Sr2LuCr3O8 (P4/mmm)

The starting structure is that of Ba2PrCu3O8 (P4/mmm), with Cu replaced by Cr, Pr replaced by Lu, and Ba replaced by Sr. With the Lu_3 pseudopotential, Lu's bonds to O and F come out up to about 1% shorter than in all-electron runs with the same functional, and volumes up to 4% smaller.

VASP relaxed the atoms and the lattice in PBE+U, with PBE PAW potentials (O, Cr_pv, Sr_sv, Lu_3), a 520 eV cutoff, Gaussian smearing of 0.05 eV, U = 3.7 eV on Cr d and 4×4×4 k-points along the computed cell's own vectors. r2SCAN was run once at that geometry, with no U, from the same starting spins. Its potential for Cr has the 3p shell in the core. The spins are collinear and spin–orbit coupling is left out, so no moment has an orbital part. An atom's moment is the part within a sphere round it, so the atoms' moments needn't add up to the cell's. In a test, such moments on V to Ni lay typically 0.2 to 0.4 μB from measured ordered moments. In a test, a search of spin orders like the one below ended with antiparallel spins for three in four known antiferromagnets, and with parallel ones for seven in eight ferromagnets.

Computing times, on virtual CPUs of a shared Intel Xeon server
Method | k-points | Work | Runs | Total CPU time
PBE+U (VASP) | 4×4×4 | 1 cell of 28 atoms, relaxed | 9 | 7.8 h
r2SCAN (VASP) | 4×4×4 | 1 cell of 28 atoms, fixed geometry | 1 | 79 min
A total includes any relaxation, mostly from another method's geometry, and further runs for band edges, spin states, other properties or references, whose cells and meshes can differ.

In a metal, r2SCAN tends to overstate moments. The PBE+U formation energy is against the pure elements, each relaxed by the same method but with no U on Cr. It includes the fitted corrections of Wang et al. (2021) that the Materials Project uses: −0.687 eV for each O and −1.999 eV for each Cr. In a test on known compounds, such values lay typically 0.05 eV per atom from measured enthalpies, and over 0.18 in one case of ten. It doesn't show whether the crystal is stable against other compounds.

Property | Method and value
Net spin moment of the 28-atom cell | PBE+U gives 0.00 μB, r2SCAN gives 0.00 μB
Formation energy | PBE+U gives −2.827 eV/atom
Volume | PBE+U gives 12.56 Å³ per atom

In PBE+U the state given has antiparallel spins that cancel, and no gap or one of under 0.1 eV. Its spins started with sizes of 4 μB on Cr. The cell was doubled to hold this order. The crystal was first relaxed from a start with parallel spins, and two other patterns of signs were then tried at that geometry. The lower lay 23 meV per atom of Cr below the first state, so it was relaxed in its turn and is the one given. The first had parallel spins, with a net moment of 18.00 μB for this cell. An order that wasn't tried may lie lower. The relaxation kept the symmetry of the atoms and their starting spins. Any distortions of under 0.02 Å were then averaged out.

The crystal is tetragonal (P4/mmm). Its 28-atom cell in POSCAR format:
Sr2LuCr3O8
1.0
-3.8892 -3.8892 0
-3.8892 3.8892 0
-3.8892 0 -11.6289
O Cr Sr Lu
16 6 4 2
Direct
0.0584 0.0584 0.3833
0.9416 0.4416 0.6167
0.75 0.75 0
0.0584 0.5584 0.3833
0.5899 0.0899 0.8201
0.9101 0.4101 0.1799
0.9416 0.9416 0.6167
0.75 0.25 0
0.5584 0.5584 0.3833
0.4416 0.9416 0.6167
0.25 0.25 0
0.5584 0.0584 0.3833
0.0899 0.5899 0.8201
0.4101 0.9101 0.1799
0.4416 0.4416 0.6167
0.25 0.75 0
0.6709 0.1709 0.6583
0.8291 0.3291 0.3417
0.5 0 0
0.1709 0.6709 0.6583
0.3291 0.8291 0.3417
0 0.5 0
0.4245 0.4245 0.151
0.0755 0.0755 0.849
0.9245 0.9245 0.151
0.5755 0.5755 0.849
0.25 0.25 0.5
0.75 0.75 0.5

Spin moments in μB, in the same order of atoms:
PBE+U: 0.00 0.00 0.00 0.00 0.04 −0.04 0.00 0.00 0.00 0.00 0.00 0.00 −0.04 0.04 0.00 0.00 2.82 −2.82 −2.84 −2.82 2.82 2.84 0.00 0.00 0.00 0.00 0.00 0.00
r2SCAN: 0.00 0.00 0.00 0.00 0.06 −0.06 0.00 0.00 0.00 0.00 0.00 0.00 −0.06 0.06 0.00 0.00 2.71 −2.71 −2.68 −2.71 2.71 2.68 0.00 0.00 0.00 0.00 0.00 0.00